Relaxed structures: Ag3AsSe4

In Ag3AsSe4, every As atom was replaced by P or Bi. Each began in the structure of Ag3AsSe4, and the atoms and the lattice relaxed within its symmetry.

Ag3AsSe4 (P-43m), relaxed in BLYP (VASP):
{"group": "P-43m", "cell": {"a": 6.147}, "sites": [["Ag", "3c", 0, 0.5, 0.5], ["As", "1a", 0, 0, 0], ["Se", "4e", 0.2352, 0.2352, 0.2352]]}

Ag3AsSe4 (P-43m), relaxed in OFR2 (VASP):
{"group": "P-43m", "cell": {"a": 5.885}, "sites": [["Ag", "3c", 0, 0.5, 0.5], ["As", "1a", 0, 0, 0], ["Se", "4e", 0.2373, 0.2373, 0.2373]]}

Ag3AsSe4 (P-43m), relaxed in MS2 (GPAW):
{"group": "P-43m", "cell": {"a": 5.91}, "sites": [["Ag", "3c", 0, 0.5, 0.5], ["As", "1a", 0, 0, 0], ["Se", "4e", 0.2349, 0.2349, 0.2349]]}

Ag3AsSe4 (P-43m), relaxed in AM05 (SIESTA):
{"group": "P-43m", "cell": {"a": 5.956}, "sites": [["Ag", "3c", 0, 0.5, 0.5], ["As", "1a", 0, 0, 0], ["Se", "4e", 0.24, 0.24, 0.24]]}

Ag3PSe4 (P-43m), relaxed in BLYP (VASP):
{"group": "P-43m", "cell": {"a": 6.077}, "sites": [["Ag", "3c", 0, 0.5, 0.5], ["P", "1a", 0, 0, 0], ["Se", "4e", 0.2206, 0.2206, 0.2206]]}

Ag3PSe4 (P-43m), relaxed in OFR2 (VASP):
{"group": "P-43m", "cell": {"a": 5.816}, "sites": [["Ag", "3c", 0, 0.5, 0.5], ["P", "1a", 0, 0, 0], ["Se", "4e", 0.2242, 0.2242, 0.2242]]}

Ag3PSe4 (P-43m), relaxed in MS2 (GPAW):
{"group": "P-43m", "cell": {"a": 5.843}, "sites": [["Ag", "3c", 0, 0.5, 0.5], ["P", "1a", 0, 0, 0], ["Se", "4e", 0.2221, 0.2221, 0.2221]]}

Ag3PSe4 (P-43m), relaxed in AM05 (SIESTA):
{"group": "P-43m", "cell": {"a": 5.871}, "sites": [["Ag", "3c", 0, 0.5, 0.5], ["P", "1a", 0, 0, 0], ["Se", "4e", 0.2247, 0.2247, 0.2247]]}

Ag3BiSe4 (P-43m), relaxed in BLYP (VASP):
{"group": "P-43m", "cell": {"a": 6.305}, "sites": [["Ag", "3c", 0, 0.5, 0.5], ["Bi", "1a", 0, 0, 0], ["Se", "4e", 0.2577, 0.2577, 0.2577]]}

Ag3BiSe4 (P-43m), relaxed in OFR2 (VASP):
{"group": "P-43m", "cell": {"a": 6.04}, "sites": [["Ag", "3c", 0, 0.5, 0.5], ["Bi", "1a", 0, 0, 0], ["Se", "4e", 0.2601, 0.2601, 0.2601]]}

Ag3BiSe4 (P-43m), relaxed in MS2 (GPAW):
{"group": "P-43m", "cell": {"a": 6.06}, "sites": [["Ag", "3c", 0, 0.5, 0.5], ["Bi", "1a", 0, 0, 0], ["Se", "4e", 0.2584, 0.2584, 0.2584]]}

Ag3BiSe4 (P-43m), relaxed in AM05 (SIESTA):
{"group": "P-43m", "cell": {"a": 6.108}, "sites": [["Ag", "3c", 0, 0.5, 0.5], ["Bi", "1a", 0, 0, 0], ["Se", "4e", 0.2614, 0.2614, 0.2614]]}
